Crystal record: Ca2C4N4SeS3 (P1)

This crystal was built from CaC2N2S2 (C2/c) by replacing 25% of the S by Se in an ordered pattern.

Method
The geometry is from HSE06 (420 eV cutoff). Values from r2SCAN and the machine-learned potential MACE-MPA-0+D3(BJ) follow a separate relaxation.

Computing times, on virtual CPUs of a shared AMD EPYC server
Method | k-points | One run
HSE06 | 3×3×2 | 2.4 min on 1 CPU
r2SCAN | 5×5×3 | 2.6 min on 1 CPU
MACE-MPA-0+D3(BJ) | n/a | under 1 s on 1 CPU
One run is the wall time to compute the 14-atom cell from scratch, at fixed geometry with those k-points, plus any analysis of its bands, orbitals and charges, which differs between methods. Semilocal runs correct the energies, forces and stresses of HSE06 for a coarse k-mesh, and a single run's time leaves them out.

A machine-learned potential finds that this structure, once disturbed, distorts and gains at least 24 meV per atom. The formation energy's elemental references include diamond-cubic C and the S8 molecule. The HSE06 k-mesh is coarse, which can put its gap about 0.05 eV off.

Structure
The crystal is triclinic, P1 (No. 1), with a = 6.003 Å, b = 6.014 Å, c = 7.843 Å, α = 90.1°, β = 90.5°, γ = 115.6°. Its sites are C (0.528, 0.758, 0.896), (0.472, 0.246, 0.100), (0.759, 0.526, 0.605), (0.236, 0.465, 0.401); N (0.734, 0.848, 0.946), (0.267, 0.156, 0.048), (0.849, 0.729, 0.552), (0.146, 0.261, 0.449); Se (0.368, 0.774, 0.329); S (0.641, 0.249, 0.679), (0.752, 0.360, 0.174), (0.246, 0.640, 0.825); Ca (0.913, 0.900, 0.246), (0.089, 0.089, 0.750).

Stability
At 0 K, HSE06 finds no imaginary vibration at the zone centre.

Properties
Property | Method and value
Band gap (eV) | HSE06 gives 4.44, r2SCAN gives 3.66
Formation energy (eV/atom) | HSE06 gives −0.394, r2SCAN gives −0.516, MACE-MPA-0+D3(BJ) gives −0.511
Volume per atom (Å³) | HSE06 gives 18.24, r2SCAN gives 17.74, MACE-MPA-0+D3(BJ) gives 17.85
Bulk modulus (GPa) | MACE-MPA-0+D3(BJ) gives 28

In HSE06 the gap is indirect.